Relaxed structures: Ta2Si

The outermost plane of Si on both faces of a (101) film of Ta2Si was replaced by Ni, Zr or Pb. The film has 15 atoms in its cell. They relaxed, at the in-plane lattice that an earlier step gave it.

A (101) film of Ta2Si, about 10 Å thick, relaxed in PBEsol:
15
Lattice="5.0183 0.0002 0 -1.2639 4.8565 0 0 0 21.4653" pbc="T T F"
Si -0.573 4.371 6.65
Ta 1.995 3.625 6.73
Ta 4.373 1.755 7.245
Ta 1.958 1.117 8.4
Si 0.602 3.372 8.804
Ta 3.142 4.067 9.103
Ta 4.398 1.709 10.395
Si 1.892 2.408 10.733
Ta 0.584 4.657 11.07
Ta 3.182 4.036 12.363
Si 3.149 1.403 12.662
Ta 0.626 2.147 13.066
Ta 0.635 4.645 14.22
Ta 3.044 2.814 14.735
Si 4.413 0.517 14.815

A (101) film of Ta2Si, about 10 Å thick, with Ni for the outermost Si, relaxed in PBEsol:
15
Lattice="5.0183 0.0002 0 -1.2639 4.8565 0 0 0 21.1659" pbc="T T F"
Ta 2.011 3.47 6.535
Ni -0.56 4.284 6.705
Ta 4.417 1.69 7.148
Ta 1.947 1.174 8.278
Si 0.615 3.435 8.632
Ta 3.149 4.112 8.934
Ta 4.427 1.74 10.222
Si 1.918 2.442 10.583
Ta 0.607 4.693 10.944
Ta 3.224 4.054 12.232
Si 3.208 1.431 12.534
Ta 0.683 2.15 12.888
Ta 0.561 4.671 14.018
Ni 4.325 0.508 14.461
Ta 2.889 2.791 14.631

A (101) film of Ta2Si, about 10 Å thick, with Zr for the outermost Si, relaxed in PBEsol:
15
Lattice="5.0183 0.0002 0 -1.2639 4.8565 0 0 0 21.1659" pbc="T T F"
Zr -0.348 4.436 6.02
Ta 2.084 3.404 6.535
Ta 4.337 1.653 7.083
Ta 1.93 1.122 8.354
Si 0.568 3.404 8.567
Ta 3.149 4.068 8.92
Ta 4.419 1.718 10.23
Si 1.918 2.442 10.583
Ta 0.587 4.68 10.936
Ta 3.181 4.043 12.246
Si 3.189 1.377 12.599
Ta 0.637 2.121 12.812
Ta 0.545 4.584 14.083
Ta 2.807 2.844 14.631
Zr 4.419 0.751 15.146

A (101) film of Ta2Si, about 10 Å thick, with Pb for the outermost Si, relaxed in PBEsol:
15
Lattice="5.0183 0.0002 0 -1.2639 4.8565 0 0 0 21.1659" pbc="T T F"
Pb -0.53 4.571 5.79
Ta 1.979 3.193 6.511
Ta 4.35 1.799 7.134
Ta 1.945 1.129 8.37
Si 0.628 3.393 8.65
Ta 3.171 4.09 8.816
Ta 4.444 1.704 10.252
Si 1.959 2.494 10.583
Ta 0.567 4.7 10.914
Ta 3.197 4.069 12.35
Si 3.163 1.433 12.516
Ta 0.641 2.137 12.796
Ta 0.683 4.633 14.031
Ta 2.63 2.69 14.655
Pb 4.595 0.609 15.376
